Lu2CN2O2 (P-3m1)

Lu2CN2O2 was built from Y2CN2O2 (P-3m1) by replacing Y by Lu.

How was it computed?
We optimised the atoms and lattice with plane-wave PBEsol in VASP, keeping the symmetry. We then ran the hybrid HSE06 (VASP) on the result. For comparison we relaxed it with the machine-learned potential SevenNet-l3i5 and r2SCAN (VASP).

Computing times, on virtual CPUs of a shared Intel Xeon server
Method | k-points | One run
PBEsol (VASP) | 8×8×3 | 58 s on 1 CPU
r2SCAN (VASP) | 8×8×3 | 78 s on 2 CPUs
HSE06 (VASP) | 4×4×2 | 2.8 min on 8 CPUs
r2SCAN0 (VASP) | 4×4×2 | 3.1 min on 8 CPUs
SevenNet-l3i5 | n/a | under 1 s on 1 CPU
One run is the wall time to compute the 7-atom cell from scratch, at fixed geometry with those k-points, plus any analysis of its bands, orbitals and charges, which differs between methods.

The formation energy's elemental references include diamond-cubic C.

Where are the atoms?
data_Lu2CN2O2
_symmetry_space_group_name_H-M 'P-3m1'
_symmetry_Int_Tables_number 164
_cell_length_a 3.608
_cell_length_b 3.608
_cell_length_c 8.068
_cell_angle_alpha 90
_cell_angle_beta 90
_cell_angle_gamma 120
loop_
_atom_site_label
_atom_site_fract_x
_atom_site_fract_y
_atom_site_fract_z
C1 0 0 0
N1 0 0 0.1529
O1 0.6667 0.3333 0.3976
Lu1 0.3333 0.6667 0.3238

Lu has 3 N at 2.50 and 4 O at 2.17 to 2.25 Å.

What is known of its stability?
At 0 K, PBEsol finds no imaginary vibration at the zone centre.

What does the calculation predict?
Property | PBEsol | HSE06 | SevenNet-l3i5 | r2SCAN
Band gap (eV) | 3.75 | 5.20 | n/a | 4.27
Formation energy (eV/atom) | −2.221 | n/a | −2.271 | −2.413
Volume per atom (Å³) | 12.99 | n/a | 13.16 | 13.19
Bulk modulus (GPa) | n/a | n/a | 136 | 139
Harmonic-mean electron mass (m_e) | 0.618 | n/a | n/a | 0.617
Harmonic-mean hole mass (m_e) | 2.07 | n/a | n/a | 2.09
Shear modulus (GPa) | n/a | n/a | 37 | 22
Highest TO phonon at Γ (cm⁻¹) | 2140 | n/a | 2204 | 2171

In PBEsol the gap is nearly direct; the valence edge is mainly N p; the conduction edge is mainly N s and Lu s.